Relaxed structures: TaNbSn

Films of TaNbSn were cut with (100) or (110) faces. Each has the bulk's composition, and bare surfaces. The in-plane lattice was held at the bulk's, and all atoms relaxed.

TaNbSn (I4mm), relaxed in PBEsol:
{"group": "I4mm", "cell": {"a": 3.515, "c": 9.063}, "sites": [["Nb", "2a", 0, 0, 0.6515], ["Sn", "2a", 0, 0, 0.3255], ["Ta", "2a", 0, 0, 0.0002]]}

TaNbSn (I4mm), relaxed in r2SCAN+SOC:
{"group": "I4mm", "cell": {"a": 3.546, "c": 9.086}, "sites": [["Nb", "2a", 0, 0, 0.6525], ["Sn", "2a", 0, 0, 0.3256], ["Ta", "2a", 0, 0, 0.9992]]}

The (100) surface of TaNbSn (I4mm), 12.3 Å film, relaxed in r2SCAN:
21
Lattice="9.0919 0 0 0 3.5459 0 0 0 23.5452" pbc="T T F"
Sn 7.508 1.773 6.288
Nb 1.273 1.773 6.588
Ta 4.659 1.773 6.63
Ta 0.026 0 8.2
Sn 2.952 0 8.181
Nb 5.895 0 8.218
Nb 1.429 1.773 10.005
Ta 4.493 1.773 10.004
Sn 7.51 1.773 10.003
Ta 0.005 0 11.773
Sn 2.96 0 11.773
Nb 5.92 0 11.773
Nb 1.429 1.773 13.541
Ta 4.493 1.773 13.541
Sn 7.51 1.773 13.542
Ta 0.026 0 15.345
Nb 5.895 0 15.327
Sn 2.952 0 15.364
Ta 4.659 1.773 16.915
Nb 1.273 1.773 16.957
Sn 7.508 1.773 17.257

The (100) surface of TaNbSn (I4mm), 12.3 Å film, relaxed in PBEsol:
21
Lattice="9.0624 0 0 0 3.5153 0 0 0 23.5452" pbc="T T F"
Sn 7.486 1.758 6.32
Nb 1.281 1.758 6.637
Ta 4.635 1.758 6.669
Ta 0.025 0 8.227
Sn 2.942 0 8.219
Nb 5.876 0 8.243
Nb 1.415 1.758 10.02
Ta 4.487 1.758 10.019
Sn 7.483 1.758 10.016
Ta 0.016 0 11.773
Sn 2.949 0 11.773
Nb 5.889 0 11.773
Nb 1.415 1.758 13.525
Ta 4.487 1.758 13.526
Sn 7.483 1.758 13.529
Ta 0.025 0 15.318
Sn 2.942 0 15.326
Nb 5.876 0 15.302
Nb 1.281 1.758 16.908
Ta 4.635 1.758 16.876
Sn 7.486 1.758 17.225

The (100) surface of TaNbSn (I4mm), 12.3 Å film, relaxed in r2SCAN+SOC:
21
Lattice="9.0857 0 0 0 3.5456 0 0 0 23.5452" pbc="T T F"
Sn 7.504 1.773 6.291
Nb 1.276 1.773 6.587
Ta 4.648 1.773 6.632
Ta 0.026 0 8.202
Sn 2.949 0 8.183
Nb 5.894 0 8.219
Nb 1.427 1.773 10.006
Ta 4.491 1.773 10.005
Sn 7.505 1.773 10.001
Ta 0.001 0 11.773
Sn 2.959 0 11.773
Nb 5.92 0 11.773
Nb 1.427 1.773 13.54
Ta 4.491 1.773 13.54
Sn 7.505 1.773 13.544
Ta 0.026 0 15.343
Nb 5.894 0 15.326
Sn 2.949 0 15.362
Ta 4.648 1.773 16.913
Nb 1.276 1.773 16.958
Sn 7.504 1.773 17.255

The (110) surface of TaNbSn (I4mm), 12.4 Å film, relaxed in r2SCAN:
15
Lattice="5.1915 -0.0126 0 -2.4112 4.3969 0 0 0 22.9421" pbc="T T F"
Sn 1.386 0.76 6.135
Ta -1.184 2.21 6.627
Nb 1.549 3.709 6.581
Ta 0.014 0.008 8.93
Nb 2.761 1.514 8.947
Sn 0.192 2.965 9.006
Sn 1.389 0.762 11.471
Ta 3.984 2.185 11.471
Nb 1.578 3.725 11.471
Sn 0.192 2.965 13.936
Ta 0.014 0.008 14.013
Nb 2.761 1.514 13.995
Ta -1.184 2.21 16.315
Nb 1.549 3.709 16.361
Sn 1.386 0.76 16.807

The (110) surface of TaNbSn (I4mm), 12.4 Å film, relaxed in PBEsol:
15
Lattice="5.1682 -0.0008 0 -2.3904 4.359 0 0 0 22.9421" pbc="T T F"
Sn 1.382 0.758 6.174
Nb 1.556 3.688 6.63
Ta -1.179 2.188 6.67
Ta 0.01 0.006 8.949
Nb 2.754 1.51 8.968
Sn 0.198 2.944 9.029
Sn 1.384 0.759 11.471
Ta 3.965 2.174 11.471
Nb 1.584 3.704 11.471
Sn 0.198 2.944 13.913
Ta 0.01 0.006 13.993
Nb 2.754 1.51 13.974
Ta -1.179 2.188 16.272
Nb 1.556 3.688 16.312
Sn 1.382 0.758 16.768

The (110) surface of TaNbSn (I4mm), 12.4 Å film, relaxed in r2SCAN+SOC:
15
Lattice="5.1887 -0.0139 0 -2.411 4.3966 0 0 0 22.9421" pbc="T T F"
Sn 1.385 0.759 6.137
Ta -1.182 2.211 6.628
Nb 1.546 3.707 6.577
Ta 0.017 0.009 8.928
Nb 2.756 1.511 8.949
Sn 0.191 2.964 9.006
Sn 1.387 0.761 11.471
Ta 3.983 2.184 11.471
Nb 1.574 3.723 11.471
Sn 0.191 2.964 13.936
Ta 0.017 0.009 14.014
Nb 2.756 1.511 13.994
Ta -1.182 2.211 16.314
Nb 1.546 3.707 16.365
Sn 1.385 0.759 16.805
